Computed properties of Y3Pt2Zn (P4/mmm)

This crystal was derived from Y3Co2Zn (P4/mmm) by replacing Co by Pt.

r2SCAN: meta-GGA DFT (our DFT code), gave the structure
HSE06: hybrid DFT (our DFT code), relaxed for itself
PBEsol: plane-wave DFT (our DFT code), relaxed for itself
MACE-MPA-0: machine-learned potential, relaxed for itself

Computing times, on virtual CPUs of a shared AMD EPYC server
Method | k-points | One run
r2SCAN (our DFT code) | 11×11×4 | 50 s on 1 CPU
PBEsol (our DFT code) | 11×11×4 | 32 s on 1 CPU
r2SCAN-L (VASP) | 11×11×4 | not given
r2SCAN+rVV10 (our DFT code) | 11×11×4 | 27 s on 1 CPU
HSE06 (our DFT code) | 9×9×3 | 40 s on 4 CPUs
HISS (our DFT code) | 9×9×3 | 42 s on 4 CPUs
MACE-MPA-0 | n/a | under 1 s on 1 CPU
One run is the wall time to compute the 6-atom cell from scratch, at fixed geometry with those k-points, plus any analysis of its bands, orbitals and charges, which differs between methods.

HSE06 tends to make a metal's bands too wide and its moments too large, so a GGA is often nearer to measurement. The density of states is a broadened average over interpolated bands, and can be 20% or more from the value at the Fermi level itself.

data_Y3Pt2Zn
_symmetry_space_group_name_H-M 'P4/mmm'
_symmetry_Int_Tables_number 123
_cell_length_a 3.534
_cell_length_b 3.534
_cell_length_c 10.352
_cell_angle_alpha 90
_cell_angle_beta 90
_cell_angle_gamma 90
loop_
_atom_site_label
_atom_site_fract_x
_atom_site_fract_y
_atom_site_fract_z
Pt1 0.5 0.5 0.1668
Zn1 0.5 0.5 0.5
Y1 0 0 0
Y2 0 0 0.3262

Formation energy (eV/atom): r2SCAN gives −1.010, HSE06 gives −1.038, PBEsol gives −0.909, MACE-MPA-0 gives −0.932
Volume per atom (Å³): r2SCAN gives 21.54, HSE06 gives 21.59, PBEsol gives 20.91, MACE-MPA-0 gives 21.83
Bulk modulus (GPa): HSE06 gives 96, PBEsol gives 98, MACE-MPA-0 gives 82
Density of states at E_F (states/eV per atom): r2SCAN gives 0.55, HSE06 gives 0.50, PBEsol gives 0.60
Shear modulus (GPa): PBEsol gives 41, MACE-MPA-0 gives 34
Debye temperature from elasticity (K): PBEsol gives 251, MACE-MPA-0 gives 229

It has no band gap in r2SCAN. It has none in HSE06 or HISS either.

At 0 K, r2SCAN finds no imaginary vibration at the zone centre.